Ta2NbMoC4 (C2/m)

The starting structure is that of TiMoC2 (R-3m), with half of the Mo replaced by Nb and Ti replaced by Ta in one ordered arrangement.

We optimised the atoms and lattice with plane-wave PBEsol in GPAW, keeping the symmetry. For comparison we relaxed it with the machine-learned potential MACE-MPA-0.

Computing times, on virtual CPUs of a shared server
Method | k-points | One run
PBEsol (GPAW) | 13×13×7 | 7 min on 8 CPUs
TPSS (Quantum ESPRESSO) | 13×13×7 | not given
MACE-MPA-0 | n/a | under 1 s on 1 CPU
One run is the wall time to compute the 8-atom cell from scratch, at fixed geometry with those k-points, plus any analysis of its bands, orbitals and charges, which differs between methods.

A machine-learned potential finds that this structure, once disturbed, distorts and gains at least 6 meV per atom. The density of states is a broadened average over interpolated bands, and can be 20% or more from the value at the Fermi level itself. The formation energy's elemental references include diamond-cubic C. The k-mesh alone can make changes of about 3% in the density of states, so its trend here is hardly resolved.

The crystal is monoclinic (C2/m). Its primitive cell in extended XYZ format, in Å:
8
Lattice="-1.5591 -0.9014 5.0934 1.5591 -0.9014 5.0934 0 5.4234 0" pbc="T T T"
C 0 -0.898 8.909
C 0 4.518 1.278
C 0 2.71 3.809
C 0 0.91 6.378
Nb 0 2.712 0
Mo 0 -0.901 5.093
Ta 0 2.73 7.67
Ta 0 0.89 2.517

At 0 K, MACE-MPA-0 finds it unstable, with imaginary vibration at the zone centre (down to 39i cm⁻¹).

Property | PBEsol | MACE-MPA-0
Formation energy (eV/atom) | −0.487 | −0.439
Volume per atom (Å³) | 10.77 | 11.14
Bulk modulus (GPa) | n/a | 355
Density of states at E_F (states/eV per atom) | 0.32 | n/a

It has no band gap in PBEsol, and the states at the Fermi level are mainly Mo d and Ta d.